Relaxed structures: Cu4Hg2SnGeS8

In Cu4Hg2SnGeS8, every S atom was replaced by O, Se or Te. Each began in the structure of Cu4Hg2SnGeS8, and the atoms and the lattice relaxed within its symmetry.

Cu4Hg2SnGeS8 (Amm2), relaxed in PBEsol (VASP):
{"group": "Amm2", "cell": {"a": 7.787, "b": 7.784, "c": 10.667}, "sites": [["Cu", "8f", 0.2444, 0.2481, 0.25], ["Ge", "2a", 0, 0, 0.4985], ["Hg", "2a", 0, 0, 0.002], ["Hg", "2b", 0.5, 0, 0.4992], ["S", "4c", 0.2271, 0, 0.3632], ["S", "4c", 0.2578, 0, 0.8572], ["S", "4d", 0, 0.2275, 0.6333], ["S", "4e", 0.5, 0.2406, 0.1461], ["Sn", "2b", 0.5, 0, 0.0008]]}

Cu4Hg2SnGeSe8 (Amm2), held on the lattice of Cu4Hg2SnGeS8, relaxed in PBEsol (VASP):
{"group": "Amm2", "cell": {"a": 7.787, "b": 7.785, "c": 10.666}, "sites": [["Cu", "8f", 0.2454, 0.2486, 0.7498], ["Ge", "2a", 0, 0, 0.4946], ["Hg", "2a", 0, 0, 0.0111], ["Hg", "2b", 0.5, 0, 0.4908], ["Se", "4c", 0.2309, 0, 0.3561], ["Se", "4c", 0.252, 0, 0.8603], ["Se", "4d", 0, 0.2262, 0.6364], ["Se", "4e", 0.5, 0.249, 0.647], ["Sn", "2b", 0.5, 0, 0.0046]]}
